NbCr2Se2S4 (Cm)

This crystal was modelled from NbCr2Se6 (C2/m) by replacing 66.7% of the Se by S in an ordered pattern.

We optimised the atoms and lattice with plane-wave r2SCAN+rVV10 in VASP, keeping the symmetry. We then ran OFR2 (VASP) on the result. For comparison we relaxed it with rev-vdW-DF2 (VASP).

Computing times, on virtual CPUs of a shared AMD EPYC server
Method | k-points | One run
r2SCAN+rVV10 (VASP) | 9×4×9 | not given
rev-vdW-DF2 (VASP) | 9×4×9 | not given
OFR2 (VASP) | 9×4×9 | not given
HSE06 (VASP) | 5×2×5 | not given
PBEsol+DMFT (w2dynamics) | 10×10×4 | 17 min on 16 CPUs
One run is the wall time to compute the 9-atom cell from scratch, at fixed geometry with those k-points, plus any analysis of its bands, orbitals and charges, which differs between methods. DMFT's k-points and times are for primitive cells, which can have fewer atoms, and one run covers its bands and all the iterations of its loop.

r2SCAN+rVV10 tends to overstate a metal's moments. The formation energy's elemental references include the S8 molecule. OFR2 is an orbital-free form of r2SCAN, made for metals, which takes the density's Laplacian in place of the kinetic energy density. The density of states is a broadened average over interpolated bands, and can be 20% or more from the value at the Fermi level itself. The spins were started parallel, and another order may lie lower.

Property | r2SCAN+rVV10 | rev-vdW-DF2 | OFR2
Formation energy (eV/atom) | −0.927 | −0.777 | n/a
Spin moment per atom (μB) | 0.57 | 0.52 | 0.56
Volume per atom (Å³) | 19.55 | 18.72 | n/a
Density of states within 0.4 eV of E_F (states/eV per atom) | 0.37 | 0.54 | 0.45

It has no band gap in r2SCAN+rVV10, and the states at the Fermi level are mainly Cr d, Se p and S p. Dynamical mean-field theory (PBEsol+DMFT in w2dynamics; U = 4.5 eV and J = 0.7 eV on Cr d; U = 3 eV and J = 0.48 eV on Nb d; a static U of 3 eV on S p and 3 eV on Se p) describes the paramagnet at 600 K. Such results depend on U and J, and some true Mott insulators stay metals. The paramagnet is a bad metal, in which d electrons of Cr scatter too strongly to form quasiparticles, so it has no mass enhancement. It has unscreened d moments of up to 2.8 μB.

Its r2SCAN+rVV10 energy of mixing from NbCr2Se6 and NbCr2S6 in the C2/m structure is −6 meV/atom.

data_NbCr2Se2S4
_symmetry_space_group_name_H-M 'Cm'
_symmetry_Int_Tables_number 8
_cell_length_a 12.97
_cell_length_b 3.429
_cell_length_c 8.27
_cell_angle_alpha 90
_cell_angle_beta 106.89
_cell_angle_gamma 90
loop_
_atom_site_label
_atom_site_fract_x
_atom_site_fract_y
_atom_site_fract_z
Cr1 0.6668 0 0.3275
Cr2 0.338 0 0.6733
S1 0.8038 0 0.8596
Se1 0.2035 0 0.1356
S2 0.8518 0 0.4858
Se2 0.1405 0 0.5325
S3 0.5289 0 0.8015
S4 0.4759 0 0.1955
Nb1 0.9907 0 0.9887